Co2Pd3Mn4 (C2/m)

Co2Pd3Mn4 was derived from Co2Pd3Ni4 (C2/m) by replacing Ni by Mn.

How was it computed?
Structure relaxed by PBEsol in the program VASP. Relaxed separately: the machine-learned potential PET-OMat-S.

Computing times, on virtual CPUs of a shared Intel Xeon server
Method | k-points | One run
PBEsol (VASP) | 9×9×6 | not given
PET-OMat-S | n/a | under 1 s on 1 CPU
PBEsol+DMFT (w2dynamics) | 10×10×6 | 17 min on 16 CPUs
One run is the wall time to compute the 9-atom cell from scratch, at fixed geometry with those k-points, plus any analysis of its bands, orbitals and charges, which differs between methods. DMFT's k-points and times are for primitive cells, which can have fewer atoms, and one run covers its bands and all the iterations of its loop.

The formation energy's elemental references include antiferromagnetic fcc Mn. The density of states is a broadened average over interpolated bands, and can be 20% or more from the value at the Fermi level itself. The spins were started parallel, and another order may lie lower.

Where are the atoms?
data_Co2Pd3Mn4
_symmetry_space_group_name_H-M 'C2/m'
_symmetry_Int_Tables_number 12
_cell_length_a 10.724
_cell_length_b 3.8
_cell_length_c 5.936
_cell_angle_alpha 90
_cell_angle_beta 105.33
_cell_angle_gamma 90
loop_
_atom_site_label
_atom_site_fract_x
_atom_site_fract_y
_atom_site_fract_z
Co1 0.2288 0 0.3049
Mn1 0.1213 0 0.6517
Mn2 0.3342 0 0.0047
Pd1 0 0 0
Pd2 0.5655 0 0.3382

What does the calculation predict?
Formation energy (eV/atom): PBEsol gives 0.114, PET-OMat-S gives 0.032
Spin moment per atom (μB): PBEsol gives 1.81
Volume per atom (Å³): PBEsol gives 12.96, PET-OMat-S gives 13.69
Bulk modulus (GPa): PET-OMat-S gives 77
Density of states at E_F (states/eV per atom): PBEsol gives 1.16

It has no band gap in PBEsol, and the states at the Fermi level are mainly Mn d and Co d. Dynamical mean-field theory (PBEsol+DMFT in w2dynamics; U = 7.3 eV and J = 0.88 eV on Co d; U = 6 eV and J = 0.76 eV on Mn d; U = 5.1 eV and J = 0.7 eV on Pd d) describes the paramagnet at 600 K. Such results depend on U and J. The paramagnet is a bad metal, in which d electrons of Mn scatter too strongly to form quasiparticles, so it has no mass enhancement. It has unscreened d moments of up to 3.6 μB.

What is known of its stability?
At 0 K, PET-OMat-S finds no imaginary vibration in a supercell of 72 atoms. In PBEsol it is unstable against its elements.